Relaxed structures: Mn3Ni3SbP2

Biaxial strain was applied to Mn3Ni3SbP2 in the (0001) plane. Positive strain is tensile. Indices refer to the conventional cell of the ordered crystal (P-6). The atoms and the rest of the lattice relaxed, so that the only stress is the imposed one.

Mn3Ni3SbP2 (P-6), -1.2% biaxial strain in the (0001) plane, spin-polarized, relaxed in PBE:
{"group": "P-6", "cell": {"a": 6.05, "c": 3.583}, "sites": [["Mn", "3j", 0.0841, 0.7077, 0], ["Ni", "3k", 0.4329, 0.0785, 0.5], ["P", "1d", "1/3", "2/3", 0.5], ["P", "1e", "2/3", "1/3", 0], ["Sb", "1b", 0, 0, 0.5]]}

Mn3Ni3SbP2 (P-6), +1.2% biaxial strain in the (0001) plane, spin-polarized, relaxed in PBE:
{"group": "P-6", "cell": {"a": 6.197, "c": 3.473}, "sites": [["Mn", "3j", 0.0851, 0.7054, 0], ["Ni", "3k", 0.429, 0.0805, 0.5], ["P", "1d", "1/3", "2/3", 0.5], ["P", "1e", "2/3", "1/3", 0], ["Sb", "1b", 0, 0, 0.5]]}

Mn3Ni3SbP2 (P-6), +2.4% biaxial strain in the (0001) plane, spin-polarized, relaxed in PBE:
{"group": "P-6", "cell": {"a": 6.271, "c": 3.414}, "sites": [["Mn", "3j", 0.086, 0.7044, 0], ["Ni", "3k", 0.4273, 0.0822, 0.5], ["P", "1d", "1/3", "2/3", 0.5], ["P", "1e", "2/3", "1/3", 0], ["Sb", "1b", 0, 0, 0.5]]}

Mn3Ni3SbP2 (P-6), +2.4% biaxial strain in the (0001) plane, other dimensions held, spin-polarized, relaxed in PBE:
{"group": "P-6", "cell": {"a": 6.271, "c": 3.53}, "sites": [["Mn", "3j", 0.0852, 0.7041, 0], ["Ni", "3k", 0.4302, 0.0793, 0.5], ["P", "1d", "1/3", "2/3", 0.5], ["P", "1e", "2/3", "1/3", 0], ["Sb", "1b", 0, 0, 0.5]]}
